Relaxed structures from a DFT study of Ca on Ti's site in TiO2 (I41/amd)

They can include metastable forms and reference structures, such as a clean host or a free molecule. Learned potentials proposed many of the starting structures, and made any amorphous part.

A periodic cell (CaO48Ti23, charge -2), relaxed in HSE06:
72
Lattice="0 0 9.58 -7.5551 7.5551 0 -9.4438 -1.8888 4.79" pbc="T T T"
Ti -7.546 6.578 1.138
Ti -3.808 2.841 1.257
O -5.69 2.839 1.644
O -9.442 6.604 1.59
O -7.54 6.678 3.143
O -7.583 2.866 3.163
O -11.34 6.652 3.169
O -3.875 2.833 3.279
Ti -9.45 2.806 3.543
Ti -5.663 -0.936 3.597
Ti -5.682 2.819 3.628
Ti -9.431 6.623 3.559
O -9.44 0.942 3.717
O -9.43 4.821 3.908
O -5.727 0.93 4.04
O -1.922 0.974 4.023
O -13.217 4.721 4.014
O -5.711 4.731 4.017
O -9.43 -1.117 5.405
O -9.489 3.004 5.405
O -9.456 6.636 5.542
O -5.65 -0.951 5.577
O -13.25 2.843 5.577
O -5.662 2.832 5.595
Ti -9.45 4.753 5.926
Ca -9.442 0.943 5.987
Ti -5.633 0.936 6.049
Ti -1.88 0.954 5.987
Ti -13.22 4.721 5.988
Ti -5.665 4.722 5.986
O -3.753 0.949 6.433
O -15.102 4.703 6.399
O -7.558 4.729 6.377
O -11.342 4.757 6.4
O -7.383 0.939 6.571
O -11.503 0.968 6.569
O -1.858 0.9 7.948
O -9.456 4.647 7.932
O -13.221 4.716 7.962
O -5.657 4.666 7.955
O -5.563 0.931 8.067
O -9.441 0.941 8.257
Ti -7.569 4.706 8.347
Ti -11.318 0.947 8.431
Ti -7.584 0.94 8.433
Ti -3.765 0.957 8.418
Ti -15.119 4.719 8.379
Ti -11.324 4.726 8.377
O -7.547 6.509 8.696
O -7.5 -0.964 8.818
O -7.51 2.804 8.818
O -3.705 2.847 8.833
O -11.376 2.852 8.817
O -11.275 6.601 8.81
O -7.553 4.697 10.332
O -7.518 0.93 10.44
O -3.787 0.946 10.387
O -11.376 0.96 10.437
O -15.097 4.708 10.358
O -11.357 4.736 10.358
Ti -7.547 -0.951 10.778
Ti -11.34 2.842 10.777
Ti -7.563 2.825 10.779
Ti -11.331 6.61 10.778
O -9.429 -0.982 11.115
O -9.458 2.875 11.117
O -5.651 -0.957 11.198
O -13.236 2.854 11.196
O -7.535 -0.998 12.737
O -11.352 2.88 12.736
Ti -9.441 -0.929 13.122
Ti -13.226 2.825 13.176

A periodic cell (CaO48Ti23, charge -1, net moment 1 μB), relaxed in HSE06:
72
Lattice="0 0 9.58 -7.5551 7.5551 0 -9.4438 -1.8888 4.79" pbc="T T T"
Ti -7.543 6.559 1.169
Ti -3.821 2.844 1.264
O -9.443 6.624 1.597
O -5.709 2.849 1.664
O -7.545 6.69 3.146
O -7.617 2.766 3.191
O -11.336 6.659 3.175
O -3.875 2.84 3.279
Ti -9.459 3.048 3.522
Ti -5.653 -0.934 3.607
Ti -5.674 2.804 3.641
Ti -9.433 6.718 3.558
O -9.416 4.861 3.89
O -1.925 0.997 4.028
O -13.216 4.721 4.013
O -5.745 4.717 4.019
O -5.699 0.924 4.052
O -9.393 -1.145 5.385
O -9.502 3.031 5.388
O -9.46 6.646 5.54
O -5.655 -0.956 5.585
O -13.249 2.845 5.583
O -5.64 2.826 5.605
Ca -9.444 0.942 5.927
Ti -1.873 0.98 5.999
Ti -13.221 4.721 5.994
Ti -5.661 4.718 5.989
Ti -9.454 4.772 5.961
Ti -5.624 0.93 6.057
O -15.102 4.681 6.411
O -7.556 4.713 6.385
O -11.343 4.772 6.41
O -3.734 0.932 6.451
O -7.387 0.938 6.554
O -11.501 0.971 6.551
O -9.452 4.63 7.933
O -1.824 1.003 7.978
O -13.22 4.717 7.973
O -5.66 4.661 7.963
O -5.565 0.921 8.068
O -9.443 0.94 8.211
Ti -7.564 4.614 8.346
Ti -7.591 0.905 8.407
Ti -11.309 0.985 8.405
Ti -3.772 0.971 8.429
Ti -15.114 4.701 8.385
Ti -11.331 4.744 8.384
O -7.574 6.467 8.68
O -7.503 -0.972 8.818
O -7.509 2.778 8.821
O -3.734 2.849 8.842
O -11.374 2.858 8.819
O -11.239 6.612 8.811
O -7.544 4.684 10.33
O -7.548 0.919 10.434
O -11.346 0.969 10.431
O -3.808 0.951 10.396
O -15.077 4.697 10.361
O -11.374 4.745 10.361
Ti -7.54 -0.951 10.773
Ti -11.345 2.84 10.774
Ti -7.571 2.797 10.79
Ti -11.335 6.612 10.781
O -9.425 -1.06 11.107
O -9.462 2.95 11.11
O -5.659 -0.961 11.211
O -13.228 2.856 11.211
O -7.553 -0.95 12.754
O -11.333 2.833 12.754
Ti -9.427 -1.163 13.096
O -9.443 0.94 13.165
Ti -13.234 2.823 13.187

A periodic cell (CaO48Ti23, charge +1, net moment 1 μB), relaxed in HSE06:
72
Lattice="0 0 9.58 -7.5551 7.5551 0 -9.4438 -1.8888 4.79" pbc="T T T"
Ti -3.888 2.837 1.224
Ti -7.533 6.4 1.23
O -9.402 6.779 1.574
O -5.743 2.838 1.657
O -11.329 6.653 3.12
O -7.636 2.837 3.159
O -7.545 6.664 3.185
O -3.927 2.855 3.322
Ti -5.636 -0.974 3.579
Ti -5.734 2.808 3.643
Ti -9.485 2.91 3.564
Ti -9.443 6.662 3.566
O -9.484 0.879 3.788
O -9.483 4.818 3.899
O -5.755 0.905 4.015
O -1.938 0.993 4.015
O -13.237 4.711 4.001
O -5.753 4.705 4.054
O -9.347 3.014 5.433
O -5.474 -0.993 5.54
O -9.478 6.645 5.526
O -13.247 2.824 5.571
O -5.819 2.791 5.619
O -8.076 -0.623 5.705
Ti -9.459 4.774 5.947
Ti -5.509 0.887 5.962
Ca -9.632 1.009 5.988
Ti -1.897 0.965 5.95
Ti -13.184 4.69 5.99
Ti -5.693 4.67 6.008
O -7.502 0.354 6.327
O -3.764 0.973 6.366
O -15.096 4.654 6.426
O -11.316 4.659 6.412
O -7.575 4.815 6.452
O -11.604 0.857 6.578
O -1.926 0.923 7.922
O -5.739 0.987 7.863
O -13.219 4.709 7.961
O -9.445 4.788 7.977
O -5.71 4.752 8.002
O -9.447 0.96 8.213
Ti -3.831 0.968 8.386
Ti -15.103 4.684 8.388
Ti -11.334 4.739 8.392
Ti -7.586 4.701 8.372
Ti -11.454 0.976 8.452
Ti -7.689 0.911 8.558
O -7.506 -0.981 8.804
O -3.816 2.839 8.807
O -11.38 2.855 8.819
O -7.569 2.869 8.797
O -11.36 6.63 8.765
O -7.547 6.839 9.02
O -3.884 0.953 10.318
O -7.562 0.931 10.397
O -11.404 0.97 10.425
O -15.085 4.687 10.373
O -7.609 4.687 10.398
O -11.309 4.755 10.358
Ti -11.279 6.634 10.742
Ti -7.423 -1.06 10.758
Ti -7.607 2.779 10.817
Ti -11.365 2.852 10.786
O -5.622 -0.966 11.146
O -9.447 -0.95 11.078
O -9.487 2.854 11.139
O -13.274 2.818 11.204
O -7.513 -1.008 12.658
O -11.369 2.858 12.751
Ti -9.437 -0.848 12.892
Ti -13.254 2.832 13.174

A periodic cell (CaO48Ti23, charge +2), relaxed in DD-RSH-CAM:
72
Lattice="0 0 9.58 -7.5551 7.5551 0 -9.4438 -1.8888 4.79" pbc="T T T"
Ti -3.866 2.863 1.234
Ti -7.68 6.411 1.214
O -9.431 6.734 1.575
O -5.736 2.828 1.668
O -7.492 6.593 3.125
O -11.317 6.655 3.104
O -7.63 2.829 3.154
O -3.904 2.826 3.286
Ti -5.627 -0.956 3.567
Ti -5.724 2.8 3.627
Ti -9.492 2.859 3.565
Ti -9.473 6.643 3.6
O -9.469 0.855 3.804
O -9.465 4.8 3.925
O -5.774 0.909 4.027
O -1.909 0.983 4.003
O -13.208 4.722 3.984
O -5.732 4.696 4.071
O -9.376 2.987 5.428
O -5.387 -0.975 5.486
O -9.469 6.643 5.513
O -5.813 2.771 5.612
O -13.367 2.881 5.574
O -8.014 -0.934 5.817
Ti -1.933 0.979 5.935
Ti -13.046 4.732 5.939
Ti -9.41 4.749 5.926
Ca -9.515 0.944 5.994
Ti -5.543 0.861 5.975
Ti -5.679 4.619 6.012
O -15.17 5.352 6.258
O -3.788 0.97 6.373
O -11.299 4.668 6.404
O -7.426 0.124 6.487
O -11.556 0.957 6.548
O -7.579 4.776 6.456
O -13.324 4.668 7.845
O -1.942 0.938 7.898
O -5.726 1.035 7.878
O -9.465 4.775 7.979
O -5.718 4.75 7.985
O -9.419 0.959 8.207
Ti -11.427 0.982 8.413
Ti -3.835 0.997 8.387
Ti -11.325 4.727 8.405
Ti -7.587 4.653 8.367
Ti -15.116 4.709 8.529
Ti -7.668 0.886 8.551
O -11.399 2.861 8.817
O -7.578 2.859 8.816
O -3.802 2.864 8.835
O -11.41 6.629 8.766
O -7.517 -0.982 8.888
O -7.601 6.842 9.017
O -3.846 0.965 10.313
O -11.345 4.754 10.329
O -7.558 0.932 10.407
O -11.401 0.97 10.393
O -15.095 4.688 10.381
O -7.532 4.705 10.389
Ti -11.35 6.648 10.716
Ti -7.461 -1.006 10.806
Ti -11.36 2.837 10.787
Ti -7.6 2.783 10.831
O -9.458 -0.953 11.091
O -9.486 2.873 11.149
O -5.636 -0.94 11.161
O -13.28 2.806 11.214
O -7.532 -1.015 12.68
O -11.371 2.849 12.737
Ti -9.476 -0.869 12.895
Ti -13.268 2.841 13.173

A periodic cell (CaO48Ti23), relaxed in DD-RSH-CAM:
72
Lattice="0 0 9.58 -7.5551 7.5551 0 -9.4438 -1.8888 4.79" pbc="T T T"
Ti -3.827 2.862 1.223
Ti -7.66 6.531 1.295
O -5.742 2.93 1.594
O -9.491 6.609 1.628
O -7.624 2.909 3.1
O -11.384 6.653 3.143
O -3.915 2.869 3.22
O -7.584 6.699 3.163
Ti -9.494 2.972 3.542
Ti -5.689 -0.918 3.596
Ti -5.698 2.834 3.596
Ti -9.529 6.691 3.593
O -9.479 1.02 3.675
O -9.474 4.829 3.919
O -5.791 0.948 4
O -1.993 0.989 3.99
O -13.322 4.732 4.038
O -5.736 4.713 4.057
O -9.531 -1.515 4.962
O -9.482 2.97 5.407
O -5.496 -0.921 5.504
O -13.112 2.833 5.524
O -9.504 6.649 5.522
O -5.723 2.821 5.573
Ca -9.483 0.786 5.895
Ti -1.979 0.975 5.936
Ti -9.471 4.74 5.912
Ti -5.658 0.929 6.002
Ti -13.178 4.733 5.976
Ti -5.671 4.693 5.969
O -3.795 0.997 6.392
O -7.587 4.731 6.356
O -11.363 4.75 6.387
O -7.425 0.773 6.517
O -11.521 0.895 6.539
O -15.153 4.031 6.46
O -15.075 5.451 6.497
O -1.902 0.935 7.856
O -9.456 4.734 7.892
O -5.603 0.947 8.002
O -13.223 4.692 7.956
O -5.734 4.744 7.96
O -9.458 0.885 8.175
Ti -7.61 0.822 8.349
Ti -7.592 4.414 8.256
Ti -11.317 0.983 8.38
Ti -3.81 0.979 8.383
Ti -15.089 4.698 8.402
Ti -11.338 4.744 8.379
O -7.554 2.732 8.754
O -11.346 2.86 8.788
O -3.779 2.859 8.799
O -11.302 6.621 8.793
O -7.485 -0.959 8.854
O -7.701 4.879 10.049
O -3.833 0.959 10.339
O -15.11 4.707 10.328
O -11.394 4.748 10.317
O -7.55 0.949 10.427
O -11.392 0.984 10.379
Ti -11.366 2.846 10.749
Ti -11.383 6.632 10.738
Ti -7.526 -0.988 10.767
Ti -7.604 2.729 10.793
O -9.457 -0.958 11.036
O -9.482 2.928 11.099
O -5.672 -0.95 11.177
O -13.272 2.836 11.199
O -7.579 -0.993 12.685
O -11.376 2.926 12.699
Ti -9.484 -0.677 12.888
Ti -13.24 2.84 13.172

A periodic cell (CaO48Ti23, charge -2), relaxed in DD-RSH-CAM:
72
Lattice="0 0 9.58 -7.5551 7.5551 0 -9.4438 -1.8888 4.79" pbc="T T T"
Ti -7.547 6.575 1.135
Ti -3.811 2.84 1.26
O -9.443 6.606 1.598
O -5.692 2.836 1.653
O -7.54 6.67 3.131
O -7.583 2.86 3.153
O -11.34 6.651 3.159
O -3.88 2.833 3.269
Ti -9.45 2.804 3.542
Ti -5.663 -0.934 3.598
Ti -5.684 2.819 3.628
Ti -9.431 6.625 3.558
O -9.441 0.943 3.723
O -9.433 4.826 3.918
O -1.917 0.974 4.033
O -13.218 4.721 4.023
O -5.709 4.73 4.027
O -5.72 0.93 4.052
O -9.43 -1.124 5.395
O -9.481 3.011 5.394
O -9.451 6.638 5.533
O -5.649 -0.952 5.569
O -13.248 2.843 5.569
O -5.663 2.833 5.586
Ti -9.449 4.756 5.923
Ca -9.443 0.943 5.987
Ti -1.878 0.955 5.988
Ti -13.22 4.722 5.988
Ti -5.665 4.723 5.986
Ti -5.63 0.937 6.053
O -3.75 0.949 6.441
O -15.101 4.702 6.407
O -7.557 4.727 6.386
O -11.343 4.754 6.408
O -7.376 0.937 6.581
O -11.511 0.965 6.579
O -1.858 0.908 7.939
O -9.456 4.656 7.921
O -5.657 4.671 7.946
O -13.221 4.718 7.953
O -5.559 0.933 8.057
O -9.442 0.942 8.252
Ti -7.568 4.705 8.347
Ti -11.316 0.948 8.432
Ti -7.586 0.94 8.433
Ti -3.764 0.956 8.418
Ti -15.121 4.719 8.377
Ti -11.323 4.725 8.376
O -7.548 6.505 8.706
O -7.509 -0.966 8.827
O -7.519 2.804 8.827
O -3.715 2.847 8.845
O -11.371 2.854 8.826
O -11.28 6.601 8.82
O -15.097 4.708 10.348
O -11.354 4.735 10.348
O -7.556 4.695 10.323
O -7.519 0.928 10.428
O -3.785 0.945 10.378
O -11.373 0.961 10.426
Ti -7.547 -0.951 10.778
Ti -11.34 2.841 10.777
Ti -7.565 2.823 10.779
Ti -11.331 6.609 10.778
O -9.427 -0.981 11.127
O -9.459 2.873 11.128
O -5.652 -0.956 11.208
O -13.235 2.852 11.207
O -7.534 -0.991 12.728
O -11.354 2.873 12.727
Ti -9.44 -0.926 13.121
Ti -13.226 2.824 13.178

A periodic cell (CaO48Ti23, charge -1, net moment 1 μB), relaxed in DD-RSH-CAM:
72
Lattice="0 0 9.58 -7.5551 7.5551 0 -9.4438 -1.8888 4.79" pbc="T T T"
Ti -7.542 6.559 1.172
Ti -3.819 2.842 1.264
O -9.443 6.623 1.607
O -5.709 2.835 1.667
O -7.545 6.681 3.135
O -7.615 2.804 3.174
O -11.34 6.667 3.165
O -3.876 2.839 3.268
Ti -9.458 3.061 3.523
Ti -5.657 -0.935 3.608
O -9.443 0.942 3.603
Ti -5.671 2.81 3.637
Ti -9.438 6.72 3.554
O -9.428 4.866 3.893
O -1.919 0.998 4.036
O -13.217 4.721 4.026
O -5.73 4.721 4.03
O -5.712 0.926 4.058
O -9.403 -1.15 5.382
O -9.489 3.034 5.383
O -9.46 6.644 5.53
O -5.648 -0.955 5.574
O -13.249 2.843 5.574
O -5.646 2.827 5.591
Ca -9.443 0.941 5.926
Ti -1.876 0.975 6
Ti -13.221 4.721 5.995
Ti -5.659 4.717 5.99
Ti -9.454 4.771 5.962
Ti -5.624 0.931 6.056
O -15.1 4.685 6.423
O -7.554 4.711 6.396
O -11.342 4.765 6.421
O -3.733 0.945 6.454
O -7.381 0.932 6.563
O -11.506 0.968 6.562
O -9.453 4.643 7.922
O -1.828 0.967 7.961
O -13.221 4.718 7.964
O -5.658 4.656 7.954
O -5.564 0.927 8.056
O -9.444 0.941 8.206
Ti -7.56 4.611 8.343
Ti -7.599 0.906 8.408
Ti -11.301 0.984 8.408
Ti -3.776 0.966 8.426
Ti -15.111 4.704 8.388
Ti -11.333 4.741 8.386
O -7.564 6.463 8.683
O -7.509 -0.969 8.831
O -7.518 2.778 8.828
O -3.724 2.849 8.849
O -11.371 2.857 8.831
O -11.258 6.609 8.821
O -7.542 4.685 10.32
O -7.548 0.92 10.421
O -3.801 0.949 10.381
O -11.344 0.967 10.42
O -15.078 4.697 10.354
O -11.371 4.745 10.353
Ti -7.54 -0.954 10.776
Ti -11.345 2.842 10.777
Ti -7.568 2.803 10.79
Ti -11.336 6.613 10.78
O -9.424 -1.055 11.125
O -9.461 2.945 11.126
O -5.66 -0.954 11.22
O -13.226 2.847 11.221
O -7.553 -0.965 12.744
O -11.334 2.847 12.744
Ti -9.43 -1.174 13.1
Ti -13.231 2.824 13.189

A periodic cell (CaO48Ti23, charge +1, net moment 1 μB), relaxed in HSE06:
72
Lattice="0 0 9.58 -7.5551 7.5551 0 -9.4438 -1.8888 4.79" pbc="T T T"
Ti -3.888 2.832 1.193
Ti -7.55 6.393 1.256
O -5.744 2.839 1.641
O -9.441 6.67 1.608
O -7.629 2.867 3.132
O -11.351 6.661 3.139
O -7.549 6.701 3.181
O -3.933 2.888 3.331
Ti -5.648 -0.972 3.593
Ti -5.743 2.797 3.643
Ti -9.508 2.958 3.568
Ti -9.472 6.673 3.56
O -9.463 0.961 3.799
O -9.479 4.828 3.89
O -5.753 0.916 4.001
O -1.974 0.983 4.01
O -13.246 4.706 4.006
O -5.764 4.707 4.046
O -9.4 3.029 5.434
O -5.506 -0.988 5.541
O -9.446 6.644 5.538
O -13.215 2.823 5.569
O -5.789 2.783 5.608
O -8.028 -0.548 5.83
Ti -5.476 0.903 5.963
Ca -9.648 1.015 5.998
Ti -1.864 0.951 5.954
Ti -13.193 4.69 5.991
Ti -5.682 4.688 5.996
Ti -9.457 4.79 5.964
O -7.468 0.497 6.353
O -3.742 0.944 6.353
O -15.094 4.594 6.436
O -11.322 4.69 6.413
O -7.564 4.741 6.404
O -11.62 0.8 6.572
O -5.673 0.954 7.875
O -1.91 0.985 7.896
O -13.21 4.692 7.966
O -9.424 4.786 7.959
O -5.715 4.775 7.994
O -9.451 0.883 8.222
Ti -7.577 4.475 8.309
Ti -3.832 0.948 8.387
Ti -11.506 0.958 8.45
Ti -15.108 4.658 8.372
Ti -11.339 4.729 8.381
Ti -7.719 0.815 8.545
O -7.547 2.755 8.701
O -7.461 -1.012 8.802
O -11.338 2.843 8.796
O -3.821 2.842 8.812
O -11.314 6.616 8.769
O -7.585 7.239 9.291
O -7.596 4.679 10.249
O -3.897 0.935 10.315
O -11.35 4.736 10.347
O -7.571 0.922 10.404
O -11.4 0.968 10.411
O -15.102 4.675 10.382
Ti -11.309 6.613 10.741
Ti -7.439 -1.072 10.778
Ti -11.359 2.842 10.766
Ti -7.606 2.768 10.835
O -9.429 -0.954 11.065
O -9.483 2.876 11.124
O -5.633 -0.99 11.153
O -13.27 2.803 11.2
O -7.52 -0.985 12.667
O -11.371 2.869 12.74
Ti -9.448 -0.746 12.914
Ti -13.252 2.838 13.17

A periodic cell (CaO48Ti23, charge +1, net moment 1 μB), relaxed in DD-RSH-CAM:
72
Lattice="0 0 9.58 -7.5551 7.5551 0 -9.4438 -1.8888 4.79" pbc="T T T"
Ti -3.884 2.828 1.197
Ti -7.557 6.383 1.26
O -5.74 2.83 1.646
O -9.445 6.641 1.619
O -7.624 2.868 3.124
O -11.356 6.65 3.131
O -7.552 6.677 3.171
O -3.931 2.881 3.315
Ti -5.65 -0.97 3.592
Ti -5.733 2.797 3.644
Ti -9.509 2.961 3.555
Ti -9.478 6.667 3.556
O -9.467 0.973 3.807
O -9.483 4.834 3.888
O -5.729 0.914 4.011
O -1.979 0.98 4.021
O -13.258 4.704 4.011
O -5.75 4.706 4.051
O -9.425 3.055 5.412
O -5.518 -0.987 5.531
O -9.439 6.645 5.53
O -13.221 2.823 5.559
O -5.753 2.782 5.595
O -8.018 -0.508 5.853
Ti -5.471 0.898 5.966
Ti -1.87 0.953 5.957
Ca -9.644 1.06 6.011
Ti -13.199 4.688 5.988
Ti -5.677 4.692 5.993
Ti -9.46 4.799 5.958
O -7.463 0.544 6.359
O -3.738 0.933 6.367
O -15.099 4.604 6.445
O -11.328 4.704 6.418
O -7.562 4.712 6.396
O -11.62 0.82 6.578
O -5.658 0.945 7.873
O -1.908 0.994 7.889
O -9.422 4.753 7.941
O -13.213 4.698 7.955
O -5.719 4.74 7.979
O -9.447 0.883 8.225
Ti -7.577 4.433 8.286
Ti -3.825 0.948 8.393
Ti -11.503 0.951 8.45
Ti -15.11 4.658 8.373
Ti -11.343 4.725 8.376
Ti -7.716 0.806 8.544
O -7.55 2.731 8.712
O -7.481 -1.018 8.82
O -11.352 2.843 8.802
O -3.819 2.839 8.822
O -11.31 6.611 8.78
O -7.579 7.297 9.336
O -7.594 4.673 10.213
O -3.883 0.93 10.313
O -11.348 4.731 10.333
O -7.568 0.92 10.396
O -11.404 0.966 10.399
O -15.102 4.674 10.376
Ti -11.322 6.606 10.741
Ti -7.45 -1.069 10.787
Ti -11.359 2.84 10.762
Ti -7.602 2.765 10.838
O -9.433 -0.948 11.087
O -9.481 2.872 11.128
O -5.637 -0.999 11.162
O -13.267 2.81 11.212
O -7.525 -0.96 12.664
O -11.371 2.876 12.727
Ti -9.458 -0.731 12.924
Ti -13.251 2.835 13.17

A periodic cell (CaO48Ti23), relaxed in r2SCAN:
72
Lattice="0 0 9.58 -7.5551 7.5551 0 -9.4438 -1.8888 4.79" pbc="T T T"
Ti -3.826 2.87 1.218
Ti -7.654 6.534 1.323
O -5.735 2.99 1.575
O -9.491 6.617 1.622
O -7.616 2.917 3.114
O -3.894 2.879 3.241
O -11.387 6.637 3.164
O -7.581 6.711 3.216
Ti -5.695 -0.927 3.591
O -9.477 1.005 3.636
Ti -5.705 2.837 3.591
Ti -9.487 2.953 3.556
Ti -9.528 6.686 3.611
O -9.464 4.809 3.916
O -5.824 0.948 3.969
O -2.021 0.987 3.966
O -13.328 4.735 4.024
O -5.749 4.713 4.042
O -9.539 -1.511 4.973
O -9.468 2.911 5.449
O -5.459 -0.92 5.518
O -13.071 2.835 5.541
O -9.523 6.636 5.55
O -5.751 2.82 5.592
Ca -9.487 0.699 5.87
Ti -1.988 0.969 5.924
Ti -9.468 4.714 5.922
Ti -5.671 0.93 5.99
Ti -13.178 4.736 5.979
Ti -5.671 4.692 5.977
O -7.585 4.762 6.343
O -3.808 1.025 6.378
O -15.14 4.03 6.417
O -11.353 4.741 6.375
O -7.446 0.733 6.484
O -11.503 0.871 6.509
O -15.083 5.483 6.487
O -1.911 0.885 7.871
O -9.448 4.788 7.919
O -5.63 0.959 8.012
O -13.22 4.681 7.975
O -5.729 4.801 7.993
O -9.459 0.868 8.18
Ti -7.603 0.828 8.344
Ti -7.589 4.459 8.272
Ti -11.323 0.989 8.373
Ti -3.813 0.984 8.382
Ti -15.087 4.696 8.407
Ti -11.333 4.752 8.383
O -7.547 2.745 8.724
O -7.451 -0.961 8.837
O -11.331 2.866 8.768
O -3.777 2.864 8.774
O -11.315 6.631 8.775
O -7.721 4.86 10.096
O -11.4 4.754 10.34
O -11.379 0.982 10.398
O -7.548 0.964 10.443
O -3.854 0.969 10.358
O -15.099 4.704 10.355
Ti -11.38 6.639 10.744
Ti -7.526 -0.983 10.757
Ti -11.359 2.848 10.751
Ti -7.604 2.771 10.773
O -9.465 -0.979 10.978
O -9.48 2.95 11.087
O -5.673 -0.938 11.162
O -13.266 2.83 11.177
O -7.591 -1.049 12.701
O -11.371 2.933 12.722
Ti -9.49 -0.715 12.86
Ti -13.236 2.849 13.171
